Cs2AgBiSb2 (P-4m2)

This crystal was modelled from K2AgBiSb2 (P-4m2; itself made from KCdAs by substitution) by replacing K by Cs.

We optimised the atoms and lattice with plane-wave PBEsol in VASP, keeping the symmetry. For comparison we relaxed it with the machine-learned potential PET-MAD-S 1.6.

Computing times, on virtual CPUs of a shared server
Method | k-points | One run
PBEsol (VASP) | 8×8×5 | 2.3 min on 1 CPU
PET-MAD-S 1.6 | n/a | under 1 s on 1 CPU
One run is the wall time to compute the 6-atom cell from scratch, at fixed geometry with those k-points, plus any analysis of its bands, orbitals and charges, which differs between methods.

The density of states is a broadened average over interpolated bands, and can be 20% or more from the value at the Fermi level itself.

{"space_group": "P-4m2 (No. 115)", "abc_angstrom": [5.206, 5.206, 8.404], "angles": [90, 90, 90], "sites": [["Cs", "2g", 0, 0.5, 0.3351], ["Ag", "1b", 0.5, 0.5, 0], ["Sb", "2g", 0.5, 0, 0.1805], ["Bi", "1a", 0, 0, 0]]}

Property | Method and value
Formation energy (eV/atom) | PBEsol gives −0.258, PET-MAD-S 1.6 gives −0.362
Volume per atom (Å³) | PBEsol gives 37.97, PET-MAD-S 1.6 gives 39.86
Bulk modulus (GPa) | PET-MAD-S 1.6 gives 18
Density of states at E_F (states/eV per atom) | PBEsol gives 0.20
Highest phonon at Γ (cm⁻¹) | PET-MAD-S 1.6 gives 118

It has no band gap in PBEsol. Local-orbital RPBE in the program SIESTA disagrees on the volume per atom, giving 43.33 Å³.

At 0 K, local-orbital RPBE in the program SIESTA finds no imaginary vibration at the zone centre.